Relaxed structures: Cu3Al

Films of Cu3Al with (100) faces were cut to different thicknesses. Each has the bulk's composition, and bare surfaces. Indices refer to the conventional cell of the ordered crystal (Pmmn). On the hexagonal axes of the simpler crystal in which Al and Cu aren't told apart, (100) is of the type {0001}. The in-plane lattice was held at the bulk's, and all atoms relaxed.

Cu3Al (Pmmn), relaxed in PBE (Quantum ESPRESSO):
{"group": "Pmmn", "origin": 2, "cell": {"a": 4.237, "b": 5.206, "c": 4.523}, "sites": [["Al", "2a", 0.25, 0.25, 0.3337], ["Cu", "2b", 0.25, 0.75, 0.3326], ["Cu", "4e", 0.25, 0.5009, 0.8347]]}

The (100) surface of Cu3Al (Pmmn), 4.2 Å film, relaxed in PBE (Quantum ESPRESSO):
8
Lattice="5.2076 0 0 0 4.5225 0 0 0 15.1219" pbc="T T F"
Cu 1.306 0.755 6.485
Cu 3.901 0.755 6.485
Al 0 3.018 6.474
Cu 2.604 3.017 6.463
Al 2.604 1.505 8.648
Cu 1.298 3.767 8.637
Cu 3.91 3.767 8.637
Cu 0 1.506 8.659

The (100) surface of Cu3Al (Pmmn), 6.4 Å film, relaxed in PBE (Quantum ESPRESSO):
12
Lattice="5.2076 0 0 0 4.5225 0 0 0 17.2437" pbc="T T F"
Al 0 3.009 6.427
Cu 1.309 0.75 6.497
Cu 3.898 0.75 6.497
Cu 2.604 3.007 6.487
Cu 0 1.527 8.622
Al 2.604 1.51 8.622
Cu 1.288 3.778 8.622
Cu 3.92 3.778 8.622
Cu 1.309 0.75 10.746
Cu 3.898 0.75 10.746
Al 0 3.009 10.817
Cu 2.604 3.007 10.757

The (100) surface of Cu3Al (Pmmn), 8.5 Å film, relaxed in PBE (Quantum ESPRESSO):
16
Lattice="5.2076 0 0 0 4.5225 0 0 0 19.3656" pbc="T T F"
Al 0 2.978 6.431
Cu 1.29 0.728 6.509
Cu 3.917 0.728 6.509
Cu 2.604 2.987 6.508
Al 2.604 1.498 8.6
Cu 1.287 3.77 8.623
Cu 3.921 3.77 8.623
Cu 0 1.516 8.664
Cu 1.317 0.753 10.743
Cu 3.89 0.753 10.743
Cu 2.604 3.007 10.702
Al 0 3.025 10.766
Cu 0 1.535 12.858
Al 2.604 1.544 12.935
Cu 1.314 3.795 12.857
Cu 3.894 3.795 12.857
